Relaxed structures: YLuSi2O7

Hydrostatic pressure was applied to YLuSi2O7. The atoms and the lattice relaxed at each pressure.

YLuSi2O7 (C2), relaxed in PBEsol (VASP):
{"group": "C2", "cell": {"a": 6.802, "b": 8.893, "c": 4.739, "beta": 101.87}, "sites": [["Lu", "2a", 0, 0.6907, 0], ["O", "2b", 0, 0.0116, 0.5], ["O", "4c", 0.1153, 0.4988, 0.2837], ["O", "4c", 0.2309, 0.8473, 0.2218], ["O", "4c", 0.2422, 0.1503, 0.2182], ["Si", "4c", 0.2204, 0.0004, 0.4119], ["Y", "2a", 0, 0.3042, 0]]}

YLuSi2O7 (C2), at 1.5 GPa, relaxed in PBEsol (VASP):
{"group": "C2", "cell": {"a": 6.789, "b": 8.848, "c": 4.721, "beta": 101.74}, "sites": [["Lu", "2a", 0, 0.6914, 0], ["O", "2b", 0, 0.0123, 0.5], ["O", "4c", 0.1151, 0.4986, 0.2825], ["O", "4c", 0.2315, 0.8467, 0.2228], ["O", "4c", 0.2433, 0.1509, 0.2196], ["Si", "4c", 0.2211, 0.0004, 0.413], ["Y", "2a", 0, 0.3031, 0]]}

YLuSi2O7 (C2), at 3 GPa, relaxed in PBEsol (VASP):
{"group": "C2", "cell": {"a": 6.778, "b": 8.8, "c": 4.704, "beta": 101.59}, "sites": [["Lu", "2a", 0, 0.6921, 0], ["O", "2b", 0, 0.013, 0.5], ["O", "4c", 0.1149, 0.4983, 0.281], ["O", "4c", 0.2323, 0.8462, 0.2238], ["O", "4c", 0.2446, 0.1516, 0.2213], ["Si", "4c", 0.2218, 0.0004, 0.4144], ["Y", "2a", 0, 0.3019, 0]]}

YLuSi2O7 (C2), at 4.5 GPa, relaxed in PBEsol (VASP):
{"group": "C2", "cell": {"a": 6.768, "b": 8.749, "c": 4.689, "beta": 101.43}, "sites": [["Lu", "2a", 0, 0.693, 0], ["O", "2b", 0, 0.0136, 0.5], ["O", "4c", 0.1147, 0.4981, 0.2795], ["O", "4c", 0.2331, 0.8456, 0.225], ["O", "4c", 0.246, 0.1524, 0.2232], ["Si", "4c", 0.2226, 0.0004, 0.4158], ["Y", "2a", 0, 0.3006, 0]]}

YLuSi2O7 (C2), at 6 GPa, relaxed in PBEsol (VASP):
{"group": "C2", "cell": {"a": 6.76, "b": 8.696, "c": 4.674, "beta": 101.25}, "sites": [["Lu", "2a", 0, 0.6939, 0], ["O", "2b", 0, 0.0141, 0.5], ["O", "4c", 0.1147, 0.4978, 0.2779], ["O", "4c", 0.2341, 0.8449, 0.2263], ["O", "4c", 0.2474, 0.1533, 0.2253], ["Si", "4c", 0.2234, 0.0004, 0.4174], ["Y", "2a", 0, 0.2992, 0]]}
